Crystal record: HfGePbO6 (P2)

HfGePbO6 was derived from SnGeSiO6 (P2; itself made from SiO2 by substitution) by replacing Si by Pb, then replacing Sn by Hf.

We optimised the atoms and lattice with plane-wave PBEsol in VASP, keeping the symmetry. We then ran the hybrid HSE06@PBE (GPAW) on the result. For comparison we relaxed it with the machine-learned potential MACE-MPA-0.

Computing times, on virtual CPUs of a shared server
Method | k-points | One run
PBEsol (VASP) | 5×4×5 | not given
r2SCAN (VASP) | 5×4×5 | not given
HSE06@PBE (GPAW) | 3×2×3 | 3.4 min on 4 CPUs
MACE-MPA-0 | n/a | under 1 s on 1 CPU
One run is the wall time to compute the 9-atom cell from scratch, at fixed geometry with those k-points, plus any analysis of its bands, orbitals and charges, which differs between methods.

A machine-learned potential finds that this structure, once disturbed, distorts and gains at least 54 meV per atom. Spin-orbit coupling is left out of the properties listed below, though the crystal holds Pb.

{"space_group": "P2 (No. 3)", "abc_angstrom": [5.831, 6.474, 5.925], "angles": [90, 118.33, 90], "sites": [["O", "2e", 0.2143, 0.5138, 0.3677], ["O", "2e", 0.797, 0.1662, 0.1891], ["O", "2e", 0.4638, 0.8172, 0.2446], ["Pb", "1b", 0, 0.3502, 0.5], ["Ge", "1d", 0.5, 0.6638, 0.5], ["Hf", "1c", 0.5, 0.9916, 0]]}

Hf has 4 O at 1.92 to 1.93 Å; Ge has 4 O at 1.74 to 1.76 Å; Pb has 4 O at 2.04 to 2.06 Å.

Property | Method and value
Band gap (eV) | PBEsol gives 2.08, HSE06@PBE gives 3.76
Formation energy (eV/atom) | PBEsol gives −1.813, MACE-MPA-0 gives −1.940
Volume per atom (Å³) | PBEsol gives 21.88, MACE-MPA-0 gives 22.42
Harmonic-mean electron mass (m_e) | PBEsol gives 1.300

In PBEsol the gap is nearly direct; the valence edge is mainly O p; the conduction edge is mainly O p and Pb s.

At 0 K, MACE-MPA-0 finds it unstable, with imaginary vibration at the zone centre (down to 79i cm⁻¹).